Computed properties of Pt4SeS3 (Pm-3m)

Pt4SeS3 was built from PtS (P42/mmc) by relaxing it anew from the rocksalt structure, then replacing 25% of the S by Se in an ordered pattern.

Method
VASP relaxed the cell in r2SCAN, with PBE PAW potentials (S, Se, Pt), a 450 eV cutoff, Gaussian smearing of 0.1 eV. That geometry also served for the hybrid HSE06 (VASP). A copy was also relaxed with PBEsol (VASP).

Computing times, on virtual CPUs of a shared Intel Xeon server
Method | k-points | One run
r2SCAN (VASP) | 8×8×8 | 2.3 min on 1 CPU
PBEsol (VASP) | 8×8×8 | 52 s on 1 CPU
HSE06 (VASP) | 6×6×6 | 5.9 min on 16 CPUs
One run is the wall time to compute the 8-atom cell from scratch, at fixed geometry with those k-points, plus any analysis of its bands, orbitals and charges, which differs between methods. HSE06 (VASP) takes its exact exchange from every second k-point along each axis.

A machine-learned potential finds that this structure, once disturbed, distorts and gains at least 244 meV per atom. The formation energy's elemental references include the S8 molecule. HSE06 tends to make a metal's bands too wide and its moments too large, so a GGA is often nearer to measurement. The density of states is a broadened average over interpolated bands, and can be 20% or more from the value at the Fermi level itself.

Structure
The crystal is cubic (Pm-3m). Its primitive cell in POSCAR format:
Pt4SeS3
1.0
0 -5.0826 0
-5.0826 0 0
0 0 -5.0826
Pt Se S
4 1 3
Direct
0 0 0
0 0.5 0.5
0.5 0 0.5
0.5 0.5 0
0.5 0.5 0.5
0.5 0 0
0 0.5 0
0 0 0.5

Properties
Formation energy (eV/atom): r2SCAN gives −0.039, PBEsol gives −0.028
Volume per atom (Å³): r2SCAN gives 16.41, PBEsol gives 16.00
Bulk modulus (GPa): r2SCAN gives 161, PBEsol gives 171
Density of states within 0.4 eV of E_F (states/eV per atom): r2SCAN gives 0.46, HSE06 gives 0.36, PBEsol gives 0.48

It has no band gap in r2SCAN. It has none in HSE06 either. With 10×10×10 k-points in place of 8×8×8, r2SCAN gives a formation energy of −0.015 eV/atom. The tight-binding model GFN1-xTB disagrees on the density of states within 0.4 eV of E_F, giving 0.65 states/eV per atom. The machine-learned potential SevenNet-l3i5 disagrees on the formation energy, giving 0.118 eV/atom.

Stability
At 0 K, PBEsol finds no imaginary vibration at the zone centre, though the machine-learned potential SevenNet-l3i5 finds it unstable, with imaginary vibration at the zone centre (down to 40i cm⁻¹).